Relaxed structures: TiB

Biaxial strain was applied to TiB in the (001) plane. Positive strain is tensile. The atoms and the rest of the lattice relaxed, so that the only stress is the imposed one.

TiB (Pnma), -2% biaxial strain in the (001) plane, relaxed in PBEsol (GPAW):
{"group": "Pnma", "cell": {"a": 5.939, "b": 2.973, "c": 4.567}, "sites": [["B", "4c", 0.0307, 0.25, 0.5984], ["Ti", "4c", 0.1759, 0.25, 0.1223]]}

TiB (Pnma), -1% biaxial strain in the (001) plane, relaxed in PBEsol (GPAW):
{"group": "Pnma", "cell": {"a": 6.0, "b": 3.004, "c": 4.547}, "sites": [["B", "4c", 0.0304, 0.25, 0.5992], ["Ti", "4c", 0.1766, 0.25, 0.122]]}

TiB (Pnma), +1% biaxial strain in the (001) plane, relaxed in PBEsol (GPAW):
{"group": "Pnma", "cell": {"a": 6.121, "b": 3.064, "c": 4.511}, "sites": [["B", "4c", 0.0299, 0.25, 0.6007], ["Ti", "4c", 0.178, 0.25, 0.1216]]}

TiB (Pnma), +2% biaxial strain in the (001) plane, relaxed in PBEsol (GPAW):
{"group": "Pnma", "cell": {"a": 6.182, "b": 3.095, "c": 4.494}, "sites": [["B", "4c", 0.0296, 0.25, 0.6014], ["Ti", "4c", 0.1787, 0.25, 0.1214]]}

TiB (Pnma), +2% biaxial strain in the (001) plane, other dimensions held, relaxed in PBEsol (GPAW):
{"group": "Pnma", "cell": {"a": 6.182, "b": 3.095, "c": 4.528}, "sites": [["B", "4c", 0.0296, 0.25, 0.6005], ["Ti", "4c", 0.1785, 0.25, 0.1219]]}
